Cr2Fe2C (P4/mmm)

The starting structure is that of Mn4N (Pm-3m), with N replaced by C and Mn replaced by equal parts of Cr and Fe in one ordered arrangement.

How was it computed?
We optimised the atoms and lattice with plane-wave PBE in GPAW, keeping the symmetry. We then ran LAK (VASP) on the result. For comparison we relaxed it with the machine-learned potential MACE-MPA-0.

Computing times, on virtual CPUs of a shared server
Method | k-points | One run
PBE (GPAW) | 11×11×10 | 97 s on 2 CPUs
LAK (VASP) | 11×11×10 | not given
MACE-MPA-0 | n/a | under 1 s on 1 CPU
One run is the wall time to compute the 5-atom cell from scratch, at fixed geometry with those k-points, plus any analysis of its bands, orbitals and charges, which differs between methods.

A machine-learned potential finds that this structure, once disturbed, distorts and gains at least 10 meV per atom. The properties listed below are for a state without spin. A further run found that under PBEsol, which tends to favour moments less than PBE does, a magnetic state lies lower, so the missing moment very likely comes from the set-up. The formation energy's elemental references include diamond-cubic C. The density of states is a broadened average over interpolated bands, and can be 20% or more from the value at the Fermi level itself. The k-mesh alone can make changes of about 3% in the density of states, so its trend here is hardly resolved. A review of the runs doubts the density of states, as the average over energy may be far from the value at the Fermi level itself, and can even change the other way.

Where are the atoms?
{"space_group": "P4/mmm (No. 123)", "abc_angstrom": [3.681, 3.681, 3.835], "angles": [90, 90, 90], "sites": [["C", "1d", 0.5, 0.5, 0.5], ["Cr", "1a", 0, 0, 0], ["Cr", "1c", 0.5, 0.5, 0], ["Fe", "2e", 0, 0.5, 0.5]]}

What does the calculation predict?
Method | Formation energy (eV/atom) | Volume per atom (Å³) | Bulk modulus (GPa) | Density of states at E_F (states/eV per atom)
PBE | 0.158 | 10.39 | n/a | 0.90
MACE-MPA-0 | 0.117 | 10.64 | 188 | n/a
LAK | n/a | n/a | n/a | 0.81

It has no band gap in PBE, and the states at the Fermi level are mainly Cr d and Fe d.

What is known of its stability?
At 0 K, MACE-MPA-0 finds it unstable, with imaginary vibration at the zone centre (down to 26i cm⁻¹). In PBE it is unstable against its elements, as long as it has no moment.